Computed properties of LaCuAlSi2 (I4mm)

LaCuAlSi2 was derived from LaPtAlSi2 (I4mm) by replacing Pt by Cu.

Our DFT code relaxed the cell in r2SCAN, with our DFT code's soft PAW datasets, plane waves to 500 eV, Gaussian smearing of 0.1 eV. A copy was also relaxed with PBEsol (our DFT code).

Computing times, on virtual CPUs of a shared AMD EPYC server
Method | k-points | One run
r2SCAN (our DFT code) | 9×9×9 | 40 s on 1 CPU
PBEsol (our DFT code) | 9×9×9 | 21 s on 1 CPU
r2SCAN+D3(BJ)-ATM (our DFT code) | 9×9×9 | 28 s on 1 CPU
HSE06 (our DFT code) | 7×7×7 | 79 s on 2 CPUs
One run is the wall time to compute the 5-atom cell from scratch, at fixed geometry with those k-points, plus any analysis of its bands, orbitals and charges, which differs between methods.

The plasma energy is the unscreened one, from the bands' slopes on the Fermi surface, which was sampled on a fine grid of its own, and not on the k-mesh. It is not the plasmon's energy, which is shifted by transitions between bands. Among metals that have been measured, Drude fits to optical data mostly come within 10% of such values for simple and noble metals. They are up to about 40% lower for transition metals and their compounds, and lower still for strongly correlated ones. The mean over directions is a root mean square, and can be far from the value in any one direction: here the values in the basal plane and along c differ by a factor of up to 2.1. The resistivity is only the part that phonons cause in a perfect, ordered crystal, by the Boltzmann equation with harmonic phonons and no thermal expansion. In tests, half of 74 compounds measured 1.1 to 2 times r2SCAN's value, or 1.2 to 2.1 times PBEsol's, in part from their defects. A quarter measured more, carbides often several times as much, and a few about a third less than was computed. The mean over directions is the inverse of the mean conductivity, and is near a polycrystal's value.

The crystal is tetragonal, I4mm (No. 107), with a = 4.347 Å, c = 9.740 Å. Its sites are Al 2a (0, 0, 0.395); Si 4b (0, 1/2, 0.257); La 2a (0, 0, 0.009); Cu 2a (0, 0, 0.647).

At 0 K, r2SCAN finds no imaginary vibration in a supercell of 135 atoms.

Formation energy (eV/atom): r2SCAN gives −0.460, PBEsol gives −0.495
Volume per atom (Å³): r2SCAN gives 18.41, PBEsol gives 17.93
Resistivity from phonons at 300 K (mean over directions), in μΩ cm: r2SCAN gives 19.3, PBEsol gives 17.2
Drude plasma energy (mean over directions), in eV: r2SCAN gives 5.17, PBEsol gives 5.03

It has no band gap in r2SCAN. It has none in HSE06 either. Local-orbital BLYP in the program SIESTA disagrees on the volume per atom, giving 19.94 Å³.